Relaxed structures: CaPb4S5

One point defect at a time was put into CaPb4S5: S vacancy (site 1 of 3); Pb vacancy (site 1 of 2); Ca-on-Pb antisite (site 2 of 2). The perfect cell has 30 atoms. Its lattice was held, and the atoms relaxed.

A neutral S vacancy (site 1 of 3) in CaPb4S5 (Immm), 30-atom cell, relaxed in r2SCAN (VASP):
{"group": "C2/m", "cell": {"a": 7.255, "b": 21.022, "c": 10.25, "beta": 90.16}, "sites": [["Ca", "2a", 0, 0, 0], ["Ca", "4i", 0.1396, 0.5, 0.6777], ["Pb", "4g", 0, 0.2003, 0], ["Pb", "4g", 0, 0.399, 0], ["Pb", "8j", 0.1518, 0.0937, 0.6564], ["Pb", "8j", 0.1639, 0.3012, 0.6666], ["S", "4h", 0, 0.2006, 0.5], ["S", "4h", 0, 0.4077, 0.5], ["S", "4i", 0.1778, 0.5, 0.1673], ["S", "8j", 0.1662, 0.2986, 0.1666], ["S", "8j", 0.1707, 0.0927, 0.1701]]}

A neutral S vacancy (site 1 of 3) in CaPb4S5 (Immm), 30-atom cell, relaxed in PBEsol (VASP):
{"group": "C2/m", "cell": {"a": 7.172, "b": 20.766, "c": 10.133, "beta": 90.15}, "sites": [["Ca", "2a", 0, 0, 0], ["Ca", "4i", 0.1409, 0.5, 0.6778], ["Pb", "4g", 0, 0.2, 0], ["Pb", "4g", 0, 0.3993, 0], ["Pb", "8j", 0.1536, 0.0944, 0.657], ["Pb", "8j", 0.1639, 0.3013, 0.6664], ["S", "4h", 0, 0.2007, 0.5], ["S", "4h", 0, 0.4077, 0.5], ["S", "4i", 0.1764, 0.5, 0.167], ["S", "8j", 0.1681, 0.2995, 0.1682], ["S", "8j", 0.1697, 0.0931, 0.1694]]}

A neutral Pb vacancy (site 1 of 2) in CaPb4S5 (Immm), 30-atom cell, relaxed in r2SCAN (VASP):
29
Lattice="4.1805 5.9294 0 -8.361 5.9294 0 -2.0902 -2.9647 10.5108" pbc="T T T"
S 0.005 2.987 0.035
S -0.005 8.871 0.035
Ca 0 5.929 0.066
S -4.18 8.894 0.091
S -2.184 5.909 1.937
S 2.184 5.95 1.937
S -6.271 5.929 2.013
Pb -2.09 2.965 2.114
Pb 2.077 3.049 2.093
Pb -2.077 8.81 2.093
Pb -0.078 0.04 4.114
Pb -4.102 5.889 4.114
S -0.021 2.898 4.239
S -4.16 3.031 4.239
S -4.18 8.894 4.246
Pb -2.09 2.965 6.232
Pb -6.235 2.93 6.257
Pb 2.055 2.999 6.257
S -6.271 5.929 6.347
S -2.026 0.006 6.423
S -2.154 5.923 6.423
Pb -4.18 0 8.363
Pb -0.002 0.011 8.389
Pb -4.178 5.919 8.389
S -8.361 2.965 8.491
S -4.181 2.954 8.515
S 0 2.975 8.515
Ca -10.427 2.965 10.507
Ca -6.295 2.964 10.507

A neutral Pb vacancy (site 1 of 2) in CaPb4S5 (Immm), 30-atom cell, relaxed in PBEsol (VASP):
29
Lattice="4.133 5.8614 0 -8.266 5.8614 0 -2.0665 -2.9307 10.3832" pbc="T T T"
S 0 2.949 0.026
S 0 8.773 0.026
Ca 0 5.861 0.067
S -4.133 8.792 0.074
S -2.154 5.839 1.914
S 2.154 5.884 1.914
S -6.2 5.861 1.992
Pb -2.067 2.931 2.095
Pb 2.051 3.006 2.077
Pb -2.051 8.717 2.077
Pb -0.075 0.037 4.081
Pb -4.058 5.825 4.081
S -0.014 2.877 4.18
S -4.119 2.984 4.18
S -4.133 8.792 4.186
Pb -6.166 2.896 6.191
Pb -2.067 2.931 6.168
Pb 2.033 2.966 6.191
S -2.013 0.008 6.327
S -6.2 5.861 6.253
S -2.12 5.854 6.327
Pb -4.133 0 8.27
Pb -0.001 0.011 8.298
Pb -4.132 5.85 8.298
S -8.266 2.931 8.378
S -4.128 2.92 8.403
S -0.005 2.942 8.403
Ca -10.311 2.929 10.382
Ca -6.221 2.932 10.382

A neutral Ca-on-Pb antisite (site 2 of 2) in CaPb4S5 (Immm), 30-atom cell, relaxed in r2SCAN (VASP):
30
Lattice="4.1805 5.9294 0 -8.361 5.9294 0 -2.0902 -2.9647 10.5108" pbc="T T T"
S -6.271 5.929 1.997
S -2.088 5.931 1.962
S 2.088 5.928 1.962
Pb -2.09 2.965 2.053
Pb 2.087 2.976 2.081
Pb -2.087 8.882 2.081
S -4.182 2.968 4.235
S 0.001 2.961 4.235
Pb -8.359 5.929 4.182
Pb -4.182 5.93 4.182
Pb 0 5.929 4.2
S -4.18 8.894 4.209
S -2.163 -0.001 6.35
Pb -6.252 2.958 6.34
Pb 2.072 2.972 6.34
S -6.271 5.929 6.259
S -2.017 5.931 6.35
Pb -2.09 2.965 6.354
Ca -4.18 0 8.419
Pb -0.017 0 8.437
Pb -4.163 5.929 8.437
S -4.186 2.882 8.525
S 0.006 3.047 8.525
S -8.361 2.965 8.551
Ca -2.095 -2.956 10.508
S -6.229 -0.005 10.454
S -2.132 0.005 10.454
Ca -6.266 2.956 10.508
Ca -2.09 2.965 10.496
S -6.271 5.929 10.506

A neutral Ca-on-Pb antisite (site 2 of 2) in CaPb4S5 (Immm), 30-atom cell, relaxed in PBEsol (VASP):
30
Lattice="4.133 5.8614 0 -8.266 5.8614 0 -2.0665 -2.9307 10.3832" pbc="T T T"
S -2.063 5.863 1.943
S 2.063 5.86 1.943
Pb -2.067 2.931 2.033
S -6.2 5.861 1.972
Pb 2.061 2.938 2.055
Pb -2.061 8.785 2.055
Pb -0.005 -0.001 4.131
Pb -4.128 5.862 4.131
Pb 0 5.861 4.142
S -4.131 2.933 4.179
S -0.002 2.928 4.179
S -4.133 8.792 4.16
S -6.2 5.861 6.193
S -2.135 0 6.272
Pb -6.186 2.925 6.265
Pb -2.067 2.931 6.278
Pb 2.053 2.937 6.265
S -1.998 5.862 6.272
Ca -4.133 0 8.316
Pb -0.014 0.005 8.33
Pb -4.119 5.857 8.33
S -4.139 2.849 8.423
S -8.266 2.931 8.441
S 0.006 3.013 8.423
S -6.158 -0.005 10.329
S -2.108 0.005 10.329
Ca -2.07 -2.923 10.381
Ca -6.196 2.923 10.381
Ca -2.067 2.931 10.369
S -6.2 5.861 10.378
